Relaxed structures: CsInSe3

Films of CsInSe3 were cut with (010) or (100) faces. Each has the bulk's composition, and bare surfaces. Indices refer to the conventional cell of the ordered crystal (P21/c). The in-plane lattice was held at the bulk's, and all atoms relaxed.

The (010) surface of CsInSe3 (P21/c), 11.8 Å film, relaxed in PBEsol (VASP):
20
Lattice="7.3567 0.0027 0 -0.4646 7.9547 0 0 0 23.6706" pbc="T T F"
Se 2.252 2.027 6.498
Cs 1.297 5.429 7.215
Se 3.99 3.108 7.72
Se 5.817 7.494 7.916
In 0.838 1.154 8.501
In 4.613 1.06 9.18
Se -0.08 3.246 9.773
Se 2.058 7.716 9.951
Cs 4.944 5.675 11.061
Se 5.88 1.99 11.287
Se 1.012 5.968 12.384
Cs 1.948 2.282 12.61
Se 4.834 0.241 13.72
Se 6.972 4.711 13.898
In 2.279 6.898 14.49
In 6.054 6.803 15.17
Se 1.075 0.464 15.755
Se 2.903 4.849 15.951
Cs 5.595 2.529 16.456
Se 4.64 5.93 17.173

The (100) surface of CsInSe3 (P21/c), 8.0 Å film, relaxed in PBEsol (VASP):
20
Lattice="11.8249 0 0 0 7.3567 0 0 0 19.5776" pbc="T T F"
Se 2.016 0.41 6.5
Se 3.896 4.088 6.5
Cs 11.146 2.366 7.784
Se 5.37 2.689 7.804
Cs 6.592 6.044 7.784
Se 0.543 6.367 7.804
In 3.283 1.308 8.564
In 2.63 4.986 8.564
Se 7.903 1.622 9.479
Se 9.834 5.3 9.479
Se 1.991 2.992 10.099
Se 3.922 6.67 10.099
In 9.195 3.305 11.013
In 8.542 6.984 11.013
Se 11.282 1.924 11.773
Cs 5.233 2.248 11.793
Se 6.455 5.603 11.773
Cs 0.679 5.926 11.793
Se 9.809 0.525 13.078
Se 7.929 4.204 13.078
